Crystal record: GeNi3Si4 (R3)

GeNi3Si4 was modelled from PtNi3Si4 (R3; itself made from NiSi by substitution) by replacing Pt by Ge.

The geometry is from PBE (VASP, 500 eV cutoff) under symmetry constraints. Values from the machine-learned potential MACE-MPA-0 follow a separate relaxation.

Computing times, on virtual CPUs of a shared server
Method | k-points | One run
PBE (VASP) | 8×8×8 | 1.9 min on 1 CPU
r2SCAN (VASP) | 8×8×8 | 4.9 min on 2 CPUs
MACE-MPA-0 | n/a | under 1 s on 1 CPU
One run is the wall time to compute the 8-atom cell from scratch, at fixed geometry with those k-points, plus any analysis of its bands, orbitals and charges, which differs between methods.

The cell's proportions changed by 27% as it relaxed. A machine-learned potential finds that this structure, once disturbed, distorts and gains at least 147 meV per atom. The density of states is a broadened average over interpolated bands, and can be 20% or more from the value at the Fermi level itself. The properties listed below are for a state with no moment on Ni.

Formation energy (eV/atom): PBE gives −0.029, MACE-MPA-0 gives −0.031
Volume per atom (Å³): PBE gives 13.07, MACE-MPA-0 gives 12.89
Density of states at E_F (states/eV per atom): PBE gives 0.40

It has no band gap in PBE. The tight-binding model GFN1-xTB has no result, as it relaxes the parent to another structure.

At 0 K, MACE-MPA-0 finds it unstable against strain.

The crystal is trigonal (R3). Its primitive cell in fractional coordinates:
a, b, c = 4.774, 4.774, 4.774 Å; α, β, γ = 80.24°, 80.24°, 80.24°
Si 0.664 0.1511 0.3724
Si 0.1511 0.3724 0.664
Si 0.3724 0.664 0.1511
Si 0.8335 0.8335 0.8335
Ni 0.3413 0.8297 0.6314
Ni 0.8297 0.6314 0.3413
Ni 0.6314 0.3413 0.8297
Ge 0.1767 0.1767 0.1767